Crystal record: VCrO2Cl2 (Pmm2)

The starting structure is that of CrOCl (Pmmn), with half of the Cr replaced by V in one ordered arrangement.

The geometry is from rev-vdW-DF2 (VASP, 520 eV cutoff) under symmetry constraints. Values from local-orbital LDA+U (SIESTA; U = 4 eV on Cr 3d, U = 3 eV on V 3d) follow a separate relaxation.

Computing times, on virtual CPUs of a shared server
Method | k-points | One run
rev-vdW-DF2 (VASP) | 7×6×3 | not given
LDA+U (SIESTA) | 7×6×3 | 1.8 min on 2 CPUs
r2SCAN+rVV10 (VASP) | 7×6×3 | not given
One run is the wall time to compute the 6-atom cell from scratch, at fixed geometry with those k-points, plus any analysis of its bands, orbitals and charges, which differs between methods.

Bulk VCrO2Cl2 was computed with parallel spins. At its relaxed geometry under rev-vdW-DF2, the lower of two antiparallel starts ends about 25 meV per magnetic atom higher, and no other order was tried.

The crystal is orthorhombic (Pmm2). Its primitive cell in POSCAR format:
VCrO2Cl2
1.0
3.2555 0 0
0 3.8098 0
0 0 7.7253
O Cl V Cr
2 2 1 1
Direct
0.5 0 0.9469
0 0.5 0.0511
0 0.5 0.6711
0.5 0 0.3321
0 0 0.1121
0.5 0.5 0.8867

V has 2 Cl at 2.35 and 4 O at 1.96 to 2.07 Å; Cr has 2 Cl at 2.33 and 4 O at 1.96 to 2.06 Å.

Property | Method and value
Band gap (eV) | rev-vdW-DF2 gives 0.00, LDA+U gives 0.81
Formation energy (eV/atom) | rev-vdW-DF2 gives −1.837
Spin moment per atom (μB) | rev-vdW-DF2 gives 0.83, LDA+U gives 0.83
Volume per atom (Å³) | rev-vdW-DF2 gives 15.97, LDA+U gives 15.58
Bulk modulus (GPa) | LDA+U gives 53
Harmonic-mean electron mass (m_e) | LDA+U gives 2.288
Harmonic-mean hole mass (m_e) | LDA+U gives 2.05
Shear modulus (GPa) | LDA+U gives 33
Highest TO phonon at Γ (cm⁻¹) | LDA+U gives 653

It has no band gap in rev-vdW-DF2.

At 0 K, LDA+U finds no imaginary vibration at the zone centre.